Relaxed structures: Pt2Te

Films of Pt2Te with (0001) faces were cut to different thicknesses. Each has the bulk's composition, and bare surfaces. The in-plane lattice was held at the bulk's, and all atoms relaxed.

Pt2Te (P63/mmc), relaxed in rVV10 (our DFT code):
{"group": "P6_3/mmc", "cell": {"a": 3.994, "c": 8.994}, "sites": [["Pt", "4f", "1/3", "2/3", 0.0838], ["Te", "2b", 0, 0, 0.25]]}

The (0001) surface of Pt2Te (P63/mmc), 4.3 Å film, relaxed in r2SCAN (our DFT code):
3
Lattice="3.9119 0 0 -1.9559 3.3878 0 0 0 15.8687" pbc="T T F"
Pt 1.956 1.129 6.526
Te 0 0 7.934
Pt 1.956 1.129 9.343

The (0001) surface of Pt2Te (P63/mmc), 4.3 Å film, relaxed in PBEsol (VASP):
3
Lattice="3.9104 0 0 -1.9552 3.3865 0 0 0 15.8687" pbc="T T F"
Pt 1.955 1.129 6.535
Te 0 0 7.934
Pt 1.955 1.129 9.334

The (0001) surface of Pt2Te (P63/mmc), 4.3 Å film, relaxed in rVV10 (our DFT code):
3
Lattice="3.9936 0 0 -1.9968 3.4586 0 0 0 15.8687" pbc="T T F"
Pt 1.997 1.153 6.478
Te 0 0 7.934
Pt 1.997 1.153 9.391

The (0001) surface of Pt2Te (P63/mmc), 4.3 Å film, relaxed in r2SCAN+SOC (our DFT code):
3
Lattice="3.9164 0 0 -1.9582 3.3917 0 0 0 15.8687" pbc="T T F"
Pt 1.958 1.131 6.535
Te 0 0 7.934
Pt 1.958 1.131 9.333

The (0001) surface of Pt2Te (P63/mmc), 8.7 Å film, relaxed in r2SCAN (our DFT code):
6
Lattice="3.9119 0 0 -1.9559 3.3878 0 0 0 20.2073" pbc="T T F"
Pt 1.956 1.129 6.509
Te 0 0 7.804
Pt 1.956 1.129 9.389
Pt 0 2.259 10.818
Te 0 0 12.404
Pt 0 2.259 13.698

The (0001) surface of Pt2Te (P63/mmc), 8.7 Å film, relaxed in PBEsol (VASP):
6
Lattice="3.9104 0 0 -1.9552 3.3865 0 0 0 20.2073" pbc="T T F"
Pt 1.955 1.129 6.564
Te 0 0 7.856
Pt 1.955 1.129 9.404
Pt 0 2.258 10.803
Te 0 0 12.351
Pt 0 2.258 13.644

The (0001) surface of Pt2Te (P63/mmc), 8.7 Å film, relaxed in rVV10 (our DFT code):
6
Lattice="3.9936 0 0 -1.9968 3.4586 0 0 0 20.2073" pbc="T T F"
Pt 1.997 1.153 6.439
Te 0 0 7.753
Pt 1.997 1.153 9.39
Pt 0 2.306 10.817
Te 0 0 12.454
Pt 0 2.306 13.769

The (0001) surface of Pt2Te (P63/mmc), 8.7 Å film, relaxed in r2SCAN+SOC (our DFT code):
6
Lattice="3.9164 0 0 -1.9582 3.3917 0 0 0 20.2073" pbc="T T F"
Pt 1.958 1.131 6.526
Te 0 0 7.81
Pt 1.958 1.131 9.393
Pt 0 2.261 10.814
Te 0 0 12.398
Pt 0 2.261 13.681

The (0001) surface of Pt2Te (P63/mmc), 13.0 Å film, relaxed in r2SCAN (our DFT code):
9
Lattice="3.9119 0 0 -1.9559 3.3878 0 0 0 24.5458" pbc="T T F"
Pt 1.956 1.129 6.477
Te 0 0 7.772
Pt 1.956 1.129 9.344
Pt 0 2.259 10.802
Te 0 0 12.273
Pt 0 2.259 13.744
Pt 1.956 1.129 15.202
Te 0 0 16.774
Pt 1.956 1.129 18.069

The (0001) surface of Pt2Te (P63/mmc), 13.0 Å film, relaxed in PBEsol (VASP):
9
Lattice="3.9104 0 0 -1.9552 3.3865 0 0 0 24.5458" pbc="T T F"
Pt 1.955 1.129 6.566
Te 0 0 7.862
Pt 1.955 1.129 9.397
Pt 0 2.258 10.828
Te 0 0 12.273
Pt 0 2.258 13.718
Pt 1.955 1.129 15.149
Te 0 0 16.683
Pt 1.955 1.129 17.979

The (0001) surface of Pt2Te (P63/mmc), 13.0 Å film, relaxed in rVV10 (our DFT code):
9
Lattice="3.9936 0 0 -1.9968 3.4586 0 0 0 24.5458" pbc="T T F"
Pt 1.997 1.153 6.371
Te 0 0 7.688
Pt 1.997 1.153 9.307
Pt 0 2.306 10.773
Te 0 0 12.273
Pt 0 2.306 13.773
Pt 1.997 1.153 15.239
Te 0 0 16.858
Pt 1.997 1.153 18.175

The (0001) surface of Pt2Te (P63/mmc), 13.0 Å film, relaxed in r2SCAN+SOC (our DFT code):
9
Lattice="3.9164 0 0 -1.9582 3.3917 0 0 0 24.5458" pbc="T T F"
Pt 1.958 1.131 6.499
Te 0 0 7.781
Pt 1.958 1.131 9.353
Pt 0 2.261 10.808
Te 0 0 12.273
Pt 0 2.261 13.738
Pt 1.958 1.131 15.193
Te 0 0 16.765
Pt 1.958 1.131 18.046

The (0001) surface of Pt2Te (P63/mmc), 17.4 Å film, relaxed in r2SCAN (our DFT code):
12
Lattice="3.9119 0 0 -1.9559 3.3878 0 0 0 28.8843" pbc="T T F"
Pt 1.956 1.129 6.436
Te 0 0 7.731
Pt 1.956 1.129 9.305
Pt 0 2.259 10.765
Te 0 0 12.23
Pt 0 2.259 13.698
Pt 1.956 1.129 15.186
Te 0 0 16.654
Pt 1.956 1.129 18.119
Pt 0 2.259 19.579
Te 0 0 21.154
Pt 0 2.259 22.449

The (0001) surface of Pt2Te (P63/mmc), 17.4 Å film, relaxed in PBEsol (VASP):
12
Lattice="3.9104 0 0 -1.9552 3.3865 0 0 0 28.8843" pbc="T T F"
Pt 1.955 1.129 6.57
Te 0 0 7.864
Pt 1.955 1.129 9.402
Pt 0 2.258 10.833
Te 0 0 12.272
Pt 0 2.258 13.711
Pt 1.955 1.129 15.173
Te 0 0 16.612
Pt 1.955 1.129 18.051
Pt 0 2.258 19.482
Te 0 0 21.02
Pt 0 2.258 22.314

The (0001) surface of Pt2Te (P63/mmc), 17.4 Å film, relaxed in rVV10 (our DFT code):
12
Lattice="3.9936 0 0 -1.9968 3.4586 0 0 0 28.8843" pbc="T T F"
Pt 1.997 1.153 6.293
Te 0 0 7.611
Pt 1.997 1.153 9.234
Pt 0 2.306 10.702
Te 0 0 12.199
Pt 0 2.306 13.692
Pt 1.997 1.153 15.193
Te 0 0 16.685
Pt 1.997 1.153 18.182
Pt 0 2.306 19.651
Te 0 0 21.274
Pt 0 2.306 22.591

The (0001) surface of Pt2Te (P63/mmc), 17.4 Å film, relaxed in r2SCAN+SOC (our DFT code):
12
Lattice="3.9164 0 0 -1.9582 3.3917 0 0 0 28.8843" pbc="T T F"
Pt 1.958 1.131 6.467
Te 0 0 7.749
Pt 1.958 1.131 9.324
Pt 0 2.261 10.779
Te 0 0 12.236
Pt 0 2.261 13.7
Pt 1.958 1.131 15.184
Te 0 0 16.648
Pt 1.958 1.131 18.106
Pt 0 2.261 19.561
Te 0 0 21.136
Pt 0 2.261 22.417
